Relaxed structures: YMn2Ga2C

One point defect at a time was put into YMn2Ga2C: Mn vacancy; Y interstitial. The perfect cell has 24 atoms. Its lattice was held, and the atoms relaxed.

YMn2Ga2C (P4/mmm), spin-polarized, relaxed in PBEsol:
{"group": "P4/mmm", "cell": {"a": 3.856, "c": 5.47}, "sites": [["C", "1b", 0, 0, 0.5], ["Ga", "2h", 0.5, 0.5, 0.2248], ["Mn", "2e", 0, 0.5, 0.5], ["Y", "1a", 0, 0, 0]]}

YMn2Ga2C (P4/mmm), spin-polarized, relaxed in r2SCAN+rVV10:
{"group": "P4/mmm", "cell": {"a": 4.015, "c": 5.513}, "sites": [["C", "1b", 0, 0, 0.5], ["Ga", "2h", 0.5, 0.5, 0.2197], ["Mn", "2e", 0, 0.5, 0.5], ["Y", "1a", 0, 0, 0]]}

A neutral Mn vacancy in YMn2Ga2C (P4/mmm), 24-atom cell, spin-polarized, relaxed in r2SCAN:
{"group": "Immm", "cell": {"a": 8.055, "b": 8.055, "c": 11.07}, "sites": [["C", "4g", 0, 0.249, 0], ["C", "4h", 0, 0.2471, 0.5], ["Ga", "8m", 0.23, 0.5, 0.1317], ["Ga", "8m", 0.2491, 0.5, 0.356], ["Mn", "2a", 0, 0, 0], ["Mn", "2b", 0, 0.5, 0.5], ["Mn", "2c", 0, 0, 0.5], ["Mn", "8n", 0.2425, 0.2478, 0], ["Y", "8l", 0, 0.2437, 0.2539]]}

A neutral Mn vacancy in YMn2Ga2C (P4/mmm), 24-atom cell, spin-polarized, relaxed in PBEsol (doubtful):
{"group": "Immm", "cell": {"a": 7.713, "b": 7.713, "c": 10.94}, "sites": [["C", "4e", 0.2422, 0, 0], ["C", "4f", 0.2477, 0, 0.5], ["Ga", "8l", 0, 0.217, 0.1258], ["Ga", "8l", 0, 0.2479, 0.3574], ["Mn", "2b", 0, 0.5, 0.5], ["Mn", "2c", 0, 0, 0.5], ["Mn", "2d", 0, 0.5, 0], ["Mn", "8n", 0.2423, 0.2552, 0.5], ["Y", "8m", 0.2416, 0.5, 0.2418]]}

A neutral Mn vacancy in YMn2Ga2C (P4/mmm), 24-atom cell, spin-polarized, relaxed in r2SCAN+rVV10:
{"group": "Immm", "cell": {"a": 8.031, "b": 8.031, "c": 11.025}, "sites": [["C", "4g", 0, 0.2504, 0], ["C", "4h", 0, 0.2474, 0.5], ["Ga", "8m", 0.2289, 0.5, 0.1315], ["Ga", "8m", 0.2491, 0.5, 0.3562], ["Mn", "2a", 0, 0, 0], ["Mn", "2b", 0, 0.5, 0.5], ["Mn", "2c", 0, 0, 0.5], ["Mn", "8n", 0.2427, 0.2479, 0], ["Y", "8l", 0, 0.2434, 0.2541]]}

A neutral Y interstitial in YMn2Ga2C (P4/mmm), 24-atom cell, spin-polarized, relaxed in r2SCAN:
{"group": "Immm", "cell": {"a": 8.055, "b": 8.055, "c": 11.07}, "sites": [["C", "4i", 0, 0, 0.2059], ["C", "4j", 0, 0.5, 0.2391], ["Ga", "16o", 0.2197, 0.2299, 0.3837], ["Mn", "8l", 0, 0.2404, 0.2244], ["Mn", "8m", 0.2373, 0.5, 0.2544], ["Y", "2b", 0, 0.5, 0.5], ["Y", "2c", 0, 0, 0.5], ["Y", "2d", 0, 0.5, 0], ["Y", "4e", 0.1458, 0, 0]]}

A neutral Y interstitial in YMn2Ga2C (P4/mmm), 24-atom cell, spin-polarized, relaxed in PBEsol:
{"group": "Immm", "cell": {"a": 7.713, "b": 7.713, "c": 10.94}, "sites": [["C", "4i", 0, 0, 0.2476], ["C", "4j", 0, 0.5, 0.2932], ["Ga", "16o", 0.2278, 0.2813, 0.1206], ["Mn", "8l", 0, 0.2359, 0.2576], ["Mn", "8m", 0.2385, 0.5, 0.2794], ["Y", "2a", 0, 0, 0], ["Y", "2c", 0, 0, 0.5], ["Y", "2d", 0, 0.5, 0], ["Y", "4h", 0, 0.3503, 0.5]]}

A neutral Y interstitial in YMn2Ga2C (P4/mmm), 24-atom cell, spin-polarized, relaxed in r2SCAN+rVV10:
{"group": "Immm", "cell": {"a": 8.031, "b": 8.031, "c": 11.025}, "sites": [["C", "4i", 0, 0, 0.2063], ["C", "4j", 0, 0.5, 0.2395], ["Ga", "16o", 0.22, 0.2297, 0.3838], ["Mn", "8l", 0, 0.2407, 0.2246], ["Mn", "8m", 0.2376, 0.5, 0.2546], ["Y", "2b", 0, 0.5, 0.5], ["Y", "2c", 0, 0, 0.5], ["Y", "2d", 0, 0.5, 0], ["Y", "4e", 0.1459, 0, 0]]}
